Relaxed structures: PbSn

Hydrostatic pressure was applied to PbSn. The atoms and the lattice relaxed at each pressure.

PbSn (I-4m2), at 1 GPa, relaxed in PBE (VASP):
{"group": "I-4m2", "cell": {"a": 6.07, "c": 3.281}, "sites": [["Pb", "2a", 0, 0, 0], ["Sn", "2c", 0, 0.5, 0.25]]}

PbSn (I-4m2), at 2 GPa, relaxed in PBE (VASP):
{"group": "I-4m2", "cell": {"a": 6.028, "c": 3.258}, "sites": [["Pb", "2a", 0, 0, 0], ["Sn", "2c", 0, 0.5, 0.25]]}

PbSn (I-4m2), at 4 GPa, relaxed in PBE (VASP):
{"group": "I-4m2", "cell": {"a": 5.957, "c": 3.219}, "sites": [["Pb", "2a", 0, 0, 0], ["Sn", "2c", 0, 0.5, 0.25]]}
